Relaxed structures: In2AlN3

One point defect at a time was put into In2AlN3: N vacancy (next to 2 Al); Al vacancy; H interstitial. The perfect cell has 24 atoms. Its lattice was held, and the atoms relaxed.

A neutral N vacancy (next to 2 Al) in In2AlN3 (Cmc21), 24-atom cell, relaxed in PBE (VASP):
23
Lattice="-3.4046 0 5.5171 -3.4046 0 -5.5171 -1.7023 -8.9651 0" pbc="T T T"
N -3.403 -0.816 -3.566
N -5.114 -3.901 -3.349
In -5.287 -1.781 -2.867
Al -5.107 -8.06 -2.758
In -3.409 -5.035 -2.735
N -5.109 -8.185 -0.838
N -6.803 -5.067 -0.582
N -3.409 -5.068 -0.579
N -5.118 -1.772 -0.546
N -1.689 -1.775 -0.547
Al -3.404 -1.008 -0.363
In -6.79 -7.123 0.048
In -3.426 -7.127 0.041
In -5.106 -3.906 0.019
In -1.701 -3.915 0.009
Al -6.809 -0.937 0.026
N -5.1 -3.9 2.181
N -3.429 -7.254 2.253
N -6.789 -7.241 2.258
In -4.923 -1.776 2.654
In -3.4 -5.068 2.773
Al -5.112 -7.914 2.901
N -5.106 -8.175 4.753

A neutral H interstitial in In2AlN3 (Cmc21), 24-atom cell, relaxed in PBE (VASP):
25
Lattice="-3.4046 0 5.5171 -3.4046 0 -5.5171 -1.7023 -8.9651 0" pbc="T T T"
N -3.44 -0.774 -3.689
N -5.108 -3.916 -3.344
Al -5.123 -8.049 -2.827
In -3.486 -5.188 -2.792
In -5.097 -1.836 -2.78
N -5.1 -8.202 -0.924
N -6.811 -5.056 -0.587
N -3.407 -5.046 -0.614
N -5.1 -1.758 -0.555
N -1.694 -1.778 -0.636
In -6.802 -7.161 -0.057
In -3.4 -7.145 -0.063
In -5.11 -3.876 -0.073
Al -6.818 -0.932 -0.077
Al -3.379 -0.932 -0.077
In -1.705 -3.891 0.036
N -3.345 -0.76 1.827
N -6.807 -7.271 2.157
N -3.395 -7.221 2.155
N -5.113 -3.954 2.233
Al -5.078 -8.033 2.694
In -5.089 -1.642 2.663
In -3.347 -5.148 2.755
H -5.197 -3.728 3.242
N -5.103 -8.199 4.596
